Relaxed structures: Hf2TiSe6

One point defect at a time was put into a sheet of Hf2TiSe6: Ti vacancy; Hf-on-Ti antisite. The perfect cell has 36 atoms. Its lattice was held, and the atoms relaxed.

A sheet of Hf2TiSe6, relaxed in r2SCAN+D3(BJ)-ATM:
36
Lattice="6.4017 11.0881 0 -12.8034 0 0 0 0 16.1461" pbc="T T F"
Se -10.733 0 6.531
Se -4.331 0 6.531
Se -7.437 1.793 6.531
Se -1.035 1.793 6.531
Se -4.236 3.751 6.531
Se 2.166 3.751 6.531
Se -7.532 5.544 6.531
Se -1.13 5.544 6.531
Se -4.236 7.337 6.531
Se 2.166 7.337 6.531
Se -1.035 9.295 6.531
Se 5.366 9.295 6.531
Ti -6.402 0 8.073
Ti 0 0 8.073
Hf -9.603 1.848 8.073
Hf -3.201 1.848 8.073
Hf -6.402 3.696 8.073
Hf 0 3.696 8.073
Ti -3.201 5.544 8.073
Ti 3.201 5.544 8.073
Hf -6.402 7.392 8.073
Hf 0 7.392 8.073
Hf -3.201 9.24 8.073
Hf 3.201 9.24 8.073
Se -8.472 0 9.615
Se -2.071 0 9.615
Se -5.366 1.793 9.615
Se 1.035 1.793 9.615
Se -8.567 3.751 9.615
Se -2.166 3.751 9.615
Se -5.271 5.544 9.615
Se 1.13 5.544 9.615
Se -2.166 7.337 9.615
Se 4.236 7.337 9.615
Se -5.366 9.295 9.615
Se 1.035 9.295 9.615

A neutral Ti vacancy in a sheet of Hf2TiSe6, 36-atom cell, relaxed in r2SCAN:
35
Lattice="6.4292 11.1357 0 -12.8584 0 0 0 0 16.1461" pbc="T T F"
Se -10.63 0 6.496
Se -4.368 0 6.524
Se -7.452 1.795 6.531
Se -1.114 1.93 6.496
Se -4.258 3.785 6.531
Se 2.184 3.783 6.524
Se -7.578 5.556 6.531
Se -1.148 5.58 6.531
Se -4.245 7.353 6.524
Se 2.171 7.351 6.531
Se 5.315 9.206 6.496
Se -1.023 9.34 6.531
Ti -6.429 0 8.073
Hf -9.693 1.828 8.073
Hf -3.165 1.828 8.073
Hf -6.429 3.712 8.073
Hf 0 3.655 8.073
Ti -3.215 5.568 8.073
Ti 3.215 5.568 8.073
Hf 0 7.424 8.073
Hf -6.429 7.481 8.073
Hf -3.264 9.308 8.073
Hf 3.264 9.308 8.073
Se -8.491 0 9.622
Se -5.407 1.795 9.616
Se -8.6 3.785 9.616
Se -2.184 3.783 9.622
Se -5.281 5.556 9.616
Se 1.148 5.58 9.616
Se -2.171 7.351 9.616
Se 4.245 7.353 9.622
Se 1.023 9.34 9.616
Se -2.228 0 9.65
Se 1.114 1.93 9.65
Se -5.315 9.206 9.65

A neutral Ti vacancy in a sheet of Hf2TiSe6, 36-atom cell, relaxed in PBEsol:
35
Lattice="6.2898 10.8943 0 -12.5796 0 0 0 0 16.1461" pbc="T T F"
Se -10.423 0 6.466
Se -4.276 0 6.499
Se -7.295 1.752 6.506
Se -1.078 1.868 6.466
Se -4.159 3.7 6.506
Se 2.138 3.703 6.499
Se -7.415 5.442 6.506
Se -1.125 5.452 6.506
Se -4.152 7.191 6.499
Se 2.131 7.194 6.506
Se 5.211 9.027 6.466
Se -1.006 9.143 6.506
Ti -6.29 0 8.073
Hf -9.487 1.785 8.073
Hf -3.092 1.785 8.073
Hf -6.29 3.631 8.073
Hf 0 3.571 8.073
Ti -3.145 5.447 8.073
Ti 3.145 5.447 8.073
Hf -6.29 7.324 8.073
Hf 0 7.263 8.073
Hf -3.198 9.109 8.073
Hf 3.198 9.109 8.073
Se -8.303 0 9.647
Se -5.284 1.752 9.64
Se -8.421 3.7 9.64
Se -2.138 3.703 9.647
Se -5.165 5.442 9.64
Se 1.125 5.452 9.64
Se -2.131 7.194 9.64
Se 4.152 7.191 9.647
Se 1.006 9.143 9.64
Se -2.157 0 9.68
Se 1.078 1.868 9.68
Se -5.211 9.027 9.68

A neutral Ti vacancy in a sheet of Hf2TiSe6, 36-atom cell, relaxed in r2SCAN+D3(BJ)-ATM:
35
Lattice="6.4017 11.0881 0 -12.8034 0 0 0 0 16.1461" pbc="T T F"
Se -10.595 0 6.484
Se -4.347 0 6.519
Se -7.423 1.787 6.527
Se -1.104 1.913 6.484
Se -4.237 3.766 6.527
Se 2.174 3.765 6.519
Se -7.545 5.536 6.527
Se -1.143 5.553 6.527
Se -4.228 7.323 6.519
Se 2.164 7.322 6.527
Se 5.298 9.176 6.484
Se -1.022 9.302 6.527
Ti -6.402 0 8.073
Hf -9.658 1.816 8.073
Hf -3.146 1.816 8.073
Hf 0 3.632 8.073
Hf -6.402 3.696 8.073
Ti -3.201 5.544 8.073
Ti 3.201 5.544 8.073
Hf 0 7.392 8.073
Hf -6.402 7.456 8.073
Hf -3.256 9.272 8.073
Hf 3.256 9.272 8.073
Se -8.456 0 9.627
Se -5.38 1.787 9.619
Se -8.566 3.766 9.619
Se -2.174 3.765 9.627
Se -5.259 5.536 9.619
Se 1.143 5.553 9.619
Se -2.164 7.322 9.619
Se 4.228 7.323 9.627
Se 1.022 9.302 9.619
Se -2.208 0 9.662
Se 1.104 1.913 9.662
Se -5.298 9.176 9.662

A neutral Hf-on-Ti antisite in a sheet of Hf2TiSe6, 36-atom cell, relaxed in r2SCAN:
36
Lattice="6.4292 11.1357 0 -12.8584 0 0 0 0 16.1461" pbc="T T F"
Se -10.705 0 6.5
Se -4.354 0 6.536
Se -7.459 1.803 6.533
Se -1.076 1.865 6.5
Se -4.261 3.774 6.533
Se 2.177 3.771 6.536
Se -7.567 5.558 6.533
Se -1.138 5.578 6.533
Se -4.252 7.365 6.536
Se 2.168 7.362 6.533
Se -1.03 9.332 6.533
Se 5.353 9.271 6.5
Ti -6.429 0 8.073
Hf 0 0 8.073
Hf -9.624 1.867 8.073
Hf -3.235 1.867 8.073
Hf -6.429 3.712 8.073
Hf 0 3.735 8.073
Ti -3.215 5.568 8.073
Ti 3.215 5.568 8.073
Hf -6.429 7.401 8.073
Hf 0 7.424 8.073
Hf -3.195 9.268 8.073
Hf 3.195 9.268 8.073
Se -8.505 0 9.61
Se -2.153 0 9.646
Se -5.399 1.803 9.614
Se 1.076 1.865 9.646
Se -8.597 3.774 9.614
Se -2.177 3.771 9.61
Se -5.291 5.558 9.614
Se 1.138 5.578 9.614
Se -2.168 7.362 9.614
Se 4.252 7.365 9.61
Se -5.353 9.271 9.646
Se 1.03 9.332 9.614

A neutral Hf-on-Ti antisite in a sheet of Hf2TiSe6, 36-atom cell, relaxed in PBEsol:
36
Lattice="6.2898 10.8943 0 -12.5796 0 0 0 0 16.1461" pbc="T T F"
Se -10.472 0 6.471
Se -4.262 0 6.51
Se -7.295 1.762 6.504
Se -1.054 1.825 6.471
Se -4.168 3.695 6.504
Se 2.131 3.691 6.51
Se -7.406 5.437 6.504
Se -1.116 5.457 6.504
Se -4.159 7.203 6.51
Se 2.122 7.199 6.504
Se -1.006 9.132 6.504
Se 5.236 9.069 6.471
Ti -6.29 0 8.073
Hf 0 0 8.073
Hf -9.413 1.828 8.073
Hf -3.166 1.828 8.073
Hf -6.29 3.631 8.073
Hf 0 3.656 8.073
Ti -3.145 5.447 8.073
Ti 3.145 5.447 8.073
Hf -6.29 7.238 8.073
Hf 0 7.263 8.073
Hf -3.123 9.066 8.073
Hf 3.123 9.066 8.073
Se -8.317 0 9.637
Se -5.284 1.762 9.642
Se -8.412 3.695 9.642
Se -2.131 3.691 9.637
Se -5.174 5.437 9.642
Se 1.116 5.457 9.642
Se -2.122 7.199 9.642
Se 4.159 7.203 9.637
Se 1.006 9.132 9.642
Se -2.108 0 9.675
Se 1.054 1.825 9.675
Se -5.236 9.069 9.675

A neutral Hf-on-Ti antisite in a sheet of Hf2TiSe6, 36-atom cell, relaxed in r2SCAN+D3(BJ)-ATM:
36
Lattice="6.4017 11.0881 0 -12.8034 0 0 0 0 16.1461" pbc="T T F"
Se -10.659 0 6.496
Se -4.335 0 6.532
Se -7.427 1.796 6.528
Se -1.072 1.857 6.496
Se -4.243 3.758 6.528
Se 2.168 3.755 6.532
Se -7.535 5.534 6.528
Se -1.133 5.554 6.528
Se -4.234 7.334 6.532
Se 2.158 7.33 6.528
Se 5.33 9.231 6.496
Se -1.025 9.292 6.528
Ti -6.402 0 8.073
Hf 0 0 8.073
Hf -9.583 1.86 8.073
Hf -3.221 1.86 8.073
Hf -6.402 3.696 8.073
Hf 0 3.719 8.073
Ti -3.201 5.544 8.073
Ti 3.201 5.544 8.073
Hf -6.402 7.369 8.073
Hf 0 7.392 8.073
Hf -3.181 9.229 8.073
Hf 3.181 9.229 8.073
Se -8.468 0 9.614
Se -5.376 1.796 9.618
Se -8.56 3.758 9.618
Se -2.168 3.755 9.614
Se -5.269 5.534 9.618
Se 1.133 5.554 9.618
Se -2.158 7.33 9.618
Se 4.234 7.334 9.614
Se 1.025 9.292 9.618
Se -2.144 0 9.65
Se 1.072 1.857 9.65
Se -5.33 9.231 9.65
